Relaxed structures: CuInSe2

The amount of Ti in CuInSe2 was varied, by putting it in place of one In atom in cells of 40 and 16 atoms. In each cell the atoms and the lattice relaxed.

Ti substituting for In in CuInSe2 (I-42d), 10% Ti, spin-polarized, relaxed in PBEsol:
{"group": "I-4", "cell": {"a": 12.832, "c": 11.599}, "sites": [["Cu", "2a", 0, 0, 0], ["Cu", "2c", 0, 0.5, 0.25], ["Cu", "8g", 0.0997, 0.1983, 0.7474], ["Cu", "8g", 0.1019, 0.7034, 0.5001], ["In", "2d", 0, 0.5, 0.75], ["In", "8g", 0.0975, 0.6994, 0.9995], ["In", "8g", 0.0997, 0.1999, 0.2516], ["Se", "8g", 0.0361, 0.8572, 0.8742], ["Se", "8g", 0.0423, 0.3362, 0.6241], ["Se", "8g", 0.0596, 0.3642, 0.1254], ["Se", "8g", 0.0602, 0.8524, 0.3823], ["Se", "8g", 0.2356, 0.2536, 0.8743], ["Ti", "2b", 0, 0, 0.5]]}

Ti substituting for In in CuInSe2 (I-42d), 25% Ti, spin-polarized, relaxed in PBEsol:
16
Lattice="-2.8474 2.8655 -5.7619 2.8474 -2.8655 -5.7619 -5.7066 -5.7427 0" pbc="T T T"
In -2.853 -2.871 -11.519
Se -4.489 -4.304 -10.091
Se -1.218 -1.438 -10.091
In -2.855 -5.739 -8.638
In -2.852 -0.004 -8.638
Se -1.406 -4.089 -7.211
Se -4.301 -1.654 -7.211
Se -7.063 -4.203 -7.125
Se 1.357 -1.539 -7.125
Ti 0 0 -5.751
Cu -2.853 -2.871 -5.741
Se -4.164 -4.38 -4.388
Se -1.543 -1.362 -4.388
Cu -2.909 -5.756 -2.883
Cu -2.797 0.013 -2.883
Cu 0 0 -0.031
